Relaxed structures: In2Ga2AlN5

One point defect at a time was put into In2Ga2AlN5: Ga-on-In antisite; H interstitial. The perfect cell has 50 atoms. Its lattice was held, and the atoms relaxed.

In2Ga2AlN5 (I-4m2), relaxed in r2SCAN+SOC:
{"group": "I-4m2", "cell": {"a": 3.287, "c": 23.529}, "sites": [["Al", "2a", 0, 0, 0], ["Ga", "4e", 0, 0, 0.204], ["In", "4e", 0, 0, 0.3996], ["N", "2c", 0, 0.5, 0.25], ["N", "4f", 0, 0.5, 0.0421], ["N", "4f", 0, 0.5, 0.6584]]}

A neutral Ga-on-In antisite in In2Ga2AlN5 (I-4m2), 50-atom cell, relaxed in r2SCAN:
50
Lattice="-3.2874 6.5749 0 6.5749 3.2874 0 4.9311 -1.6437 -11.7667" pbc="T T T"
Al 4.942 -1.617 -11.731
Al 4.941 1.627 -11.727
Al 8.208 1.617 -11.731
Al 4.921 4.948 -11.727
Al 8.219 4.931 -11.747
N 9.862 1.644 -10.769
N 3.287 1.662 -10.763
N 6.575 4.913 -10.763
N 6.576 1.525 -10.673
N 3.287 5.049 -10.673
In 3.325 0.008 -9.404
In 3.277 3.323 -9.4
In 6.585 3.252 -9.4
Ga 3.287 6.575 -9.408
In 6.538 6.567 -9.404
N 5.055 0.001 -8.145
N 4.807 6.574 -8.145
N 1.621 3.287 -8.05
N 4.931 3.287 -8.048
N 8.242 3.288 -8.05
Ga 1.644 1.644 -6.981
Ga 4.955 1.63 -7.006
Ga 1.661 4.946 -7.008
Ga 4.907 4.945 -7.006
Ga 4.914 8.204 -7.008
N 3.302 1.634 -5.91
N 6.578 1.64 -5.893
N 0 4.931 -5.926
N 3.284 4.935 -5.893
N 6.56 4.941 -5.91
Ga 3.287 -0.005 -4.816
Ga 3.294 3.284 -4.814
Ga 6.569 3.291 -4.814
Ga 3.287 6.575 -4.797
Ga 6.575 6.58 -4.816
N 1.643 -0.003 -3.735
N 1.644 3.29 -3.735
N 4.931 3.287 -3.726
N 1.64 6.572 -3.721
N 4.935 6.577 -3.721
In 1.644 1.644 -2.367
In -1.634 4.933 -2.348
In 1.634 4.929 -2.348
In 4.922 4.928 -2.349
In 1.653 8.222 -2.349
N 3.286 1.637 -0.985
N 0.001 1.65 -0.985
N 3.273 4.915 -0.961
N 3.302 8.235 -0.961
N 0 4.931 -0.942

A neutral Ga-on-In antisite in In2Ga2AlN5 (I-4m2), 50-atom cell, relaxed in PBEsol:
50
Lattice="-3.2878 6.5757 0 6.5757 3.2878 0 4.9318 -1.6439 -11.7392" pbc="T T T"
Al 4.943 -1.617 -11.704
Al 4.943 1.627 -11.7
Al 8.208 1.617 -11.704
Al 4.92 4.948 -11.7
Al 8.22 4.932 -11.722
N 9.864 1.644 -10.741
N 3.287 1.663 -10.736
N 6.576 4.913 -10.736
N 6.577 1.527 -10.646
N 3.286 5.049 -10.646
In 3.325 0.008 -9.384
In 3.277 3.323 -9.38
In 6.586 3.253 -9.38
Ga 3.288 6.576 -9.386
In 6.538 6.568 -9.384
N 5.055 0.001 -8.127
N 4.809 6.575 -8.127
N 1.621 3.287 -8.035
N 4.932 3.288 -8.033
N 8.243 3.288 -8.035
Ga 1.644 1.644 -6.967
Ga 4.955 1.63 -6.99
Ga 1.66 4.947 -6.993
Ga 4.908 4.946 -6.99
Ga 4.915 8.204 -6.993
N 3.302 1.635 -5.896
N 6.579 1.64 -5.878
N 0 4.932 -5.912
N 3.284 4.935 -5.878
N 6.561 4.941 -5.896
Ga 3.288 -0.005 -4.802
Ga 3.294 3.285 -4.8
Ga 6.569 3.291 -4.8
Ga 3.288 6.576 -4.783
Ga 6.576 6.581 -4.802
N 1.644 -0.003 -3.723
N 1.644 3.291 -3.723
N 4.932 3.288 -3.713
N 1.64 6.574 -3.709
N 4.935 6.578 -3.709
In 1.644 1.644 -2.361
In -1.635 4.934 -2.341
In 1.635 4.93 -2.341
In 4.922 4.928 -2.341
In 1.654 8.223 -2.341
N 3.287 1.637 -0.987
N 0.001 1.651 -0.987
N 3.273 4.915 -0.962
N 3.303 8.236 -0.962
N 0 4.932 -0.944

A neutral Ga-on-In antisite in In2Ga2AlN5 (I-4m2), 50-atom cell, relaxed in r2SCAN+SOC:
50
Lattice="-3.2872 6.5745 0 6.5745 3.2872 0 4.9308 -1.6436 -11.7647" pbc="T T T"
Al 4.941 -1.617 -11.729
Al 4.94 1.627 -11.725
Al 8.208 1.617 -11.729
Al 4.921 4.948 -11.725
Al 8.218 4.931 -11.746
N 9.862 1.644 -10.766
N 3.286 1.663 -10.76
N 6.576 4.912 -10.76
N 6.575 1.523 -10.672
N 3.286 5.051 -10.672
In 3.324 0.008 -9.403
In 3.277 3.324 -9.399
In 6.585 3.25 -9.399
Ga 3.287 6.574 -9.404
In 6.537 6.567 -9.403
N 5.053 0 -8.143
N 4.809 6.574 -8.143
N 1.62 3.286 -8.05
N 4.931 3.287 -8.049
N 8.241 3.288 -8.05
Ga 1.644 1.644 -6.979
Ga 4.956 1.63 -7.005
Ga 1.663 4.945 -7.006
Ga 4.906 4.945 -7.005
Ga 4.912 8.204 -7.006
N 3.304 1.632 -5.91
N 6.577 1.641 -5.889
N 0 4.931 -5.928
N 3.285 4.933 -5.889
N 6.558 4.942 -5.91
Ga 3.287 -0.006 -4.815
Ga 3.293 3.282 -4.812
Ga 6.569 3.292 -4.812
Ga 3.287 6.574 -4.796
Ga 6.575 6.581 -4.815
N 1.644 -0.003 -3.733
N 1.644 3.291 -3.733
N 4.931 3.287 -3.725
N 1.64 6.573 -3.719
N 4.934 6.576 -3.719
In 1.644 1.644 -2.367
In -1.634 4.932 -2.347
In 1.634 4.929 -2.347
In 4.922 4.927 -2.347
In 1.652 8.222 -2.347
N 3.284 1.637 -0.985
N 0.003 1.65 -0.985
N 3.273 4.915 -0.963
N 3.302 8.234 -0.963
N 0 4.931 -0.944

A neutral H interstitial in In2Ga2AlN5 (I-4m2), 50-atom cell, relaxed in r2SCAN:
51
Lattice="-3.2874 6.5749 0 6.5749 3.2874 0 4.9311 -1.6437 -11.7667" pbc="T T T"
Al 4.925 -1.634 -11.745
Al 4.96 1.63 -11.745
Al 4.963 4.942 -11.745
Al 8.218 4.917 -11.746
N 3.302 1.635 -10.79
N 6.6 1.63 -10.776
N 9.865 1.641 -10.777
N 3.298 4.928 -10.794
N 6.589 4.92 -10.76
In 3.299 -0.004 -9.411
In 3.301 3.28 -9.421
In 6.588 3.27 -9.401
In 3.305 6.562 -9.406
In 6.586 6.57 -9.405
N 1.659 3.257 -8.052
N 4.944 -0.016 -8.049
N 4.938 3.268 -8.048
N 8.236 3.256 -8.045
N 4.945 6.55 -8.038
Ga 1.675 1.608 -6.996
Ga 4.934 1.629 -6.988
Ga 1.65 4.905 -7.01
Ga 4.947 4.905 -6.986
Ga 4.941 8.192 -6.986
N 3.301 1.617 -5.883
N 6.576 1.62 -5.893
N 0.02 4.902 -5.898
N 3.289 4.889 -5.916
N 6.606 4.88 -5.91
Ga 0.121 3.225 -4.885
Ga 3.192 6.517 -4.884
Ga 3.294 -0.027 -4.804
Ga 3.311 3.266 -4.812
Ga 6.586 3.262 -4.8
H 4.944 7.645 -4.197
N 4.945 6.666 -3.874
N 1.654 -0.08 -3.71
N 1.674 3.259 -3.735
N 4.946 3.343 -3.727
N 1.641 6.567 -3.729
In 1.665 1.619 -2.369
In 4.939 1.657 -2.379
In 1.656 4.914 -2.373
In 4.944 4.958 -2.34
In -1.632 4.987 -2.175
N 0.017 1.648 -0.996
N 3.306 1.637 -0.994
N 3.296 4.936 -0.997
N 0.059 4.924 -0.947
N 3.251 8.214 -0.949
Al 3.3 3.279 -0.002

A neutral H interstitial in In2Ga2AlN5 (I-4m2), 50-atom cell, relaxed in PBEsol:
51
Lattice="-3.2878 6.5757 0 6.5757 3.2878 0 4.9318 -1.6439 -11.7392" pbc="T T T"
Al 4.925 -1.633 -11.718
Al 4.962 1.629 -11.717
Al 4.963 4.944 -11.717
Al 8.219 4.917 -11.717
N 3.303 1.634 -10.763
N 3.298 4.928 -10.767
N 6.602 1.63 -10.748
N 9.865 1.641 -10.749
N 6.59 4.92 -10.73
In 3.299 -0.005 -9.389
In 3.301 3.28 -9.4
In 6.588 3.269 -9.379
In 3.306 6.562 -9.384
In 6.587 6.57 -9.383
N 4.945 -0.017 -8.033
N 1.66 3.257 -8.036
N 4.937 3.267 -8.032
N 8.238 3.256 -8.028
N 4.946 6.55 -8.022
Ga 1.676 1.608 -6.982
Ga 4.934 1.628 -6.974
Ga 1.651 4.905 -6.996
Ga 4.948 4.905 -6.972
Ga 4.942 8.192 -6.971
N 3.301 1.615 -5.867
N 6.576 1.62 -5.878
N 0.02 4.901 -5.884
N 3.289 4.889 -5.901
N 6.607 4.879 -5.896
Ga 0.12 3.224 -4.869
Ga 3.193 6.517 -4.869
Ga 3.295 -0.029 -4.791
Ga 3.311 3.265 -4.798
Ga 6.586 3.261 -4.786
H 4.946 7.672 -4.196
N 4.946 6.677 -3.865
N 1.654 -0.088 -3.698
N 1.675 3.257 -3.721
N 4.947 3.346 -3.715
N 1.641 6.569 -3.715
In 1.666 1.615 -2.364
In 4.939 1.659 -2.374
In 1.656 4.913 -2.368
In 4.945 4.965 -2.338
In -1.632 4.985 -2.161
N 0.017 1.649 -1
N 3.306 1.636 -0.997
N 3.297 4.938 -1.001
N 0.063 4.924 -0.946
N 3.247 8.215 -0.949
Al 3.301 3.28 -0.004

A neutral H interstitial in In2Ga2AlN5 (I-4m2), 50-atom cell, relaxed in r2SCAN+SOC:
51
Lattice="-3.2872 6.5745 0 6.5745 3.2872 0 4.9308 -1.6436 -11.7647" pbc="T T T"
Al 4.925 -1.634 -11.743
Al 4.96 1.63 -11.743
Al 4.962 4.942 -11.743
Al 8.218 4.917 -11.744
N 3.302 1.635 -10.788
N 6.599 1.63 -10.774
N 9.864 1.641 -10.775
N 3.298 4.927 -10.791
N 6.589 4.92 -10.758
In 3.299 -0.004 -9.409
In 3.3 3.28 -9.419
In 6.587 3.27 -9.4
In 3.305 6.562 -9.404
In 6.586 6.569 -9.404
N 1.659 3.257 -8.051
N 4.944 -0.016 -8.048
N 4.937 3.267 -8.047
N 8.236 3.256 -8.044
N 4.945 6.549 -8.037
Ga 1.675 1.608 -6.995
Ga 4.934 1.629 -6.987
Ga 1.65 4.905 -7.009
Ga 4.947 4.904 -6.985
Ga 4.941 8.191 -6.985
N 3.301 1.616 -5.882
N 6.575 1.62 -5.892
N 0.02 4.901 -5.897
N 3.289 4.889 -5.915
N 6.605 4.88 -5.909
Ga 0.121 3.225 -4.884
Ga 3.192 6.517 -4.883
Ga 3.293 -0.027 -4.803
Ga 3.311 3.265 -4.81
Ga 6.585 3.262 -4.798
H 4.944 7.644 -4.196
N 4.945 6.666 -3.874
N 1.654 -0.08 -3.709
N 1.674 3.259 -3.734
N 4.946 3.343 -3.726
N 1.641 6.567 -3.728
In 1.665 1.619 -2.368
In 4.938 1.656 -2.378
In 1.656 4.913 -2.373
In 4.944 4.958 -2.34
In -1.632 4.987 -2.174
N 0.017 1.648 -0.996
N 3.305 1.637 -0.994
N 3.296 4.936 -0.997
N 0.059 4.924 -0.947
N 3.251 8.214 -0.949
Al 3.3 3.279 -0.002
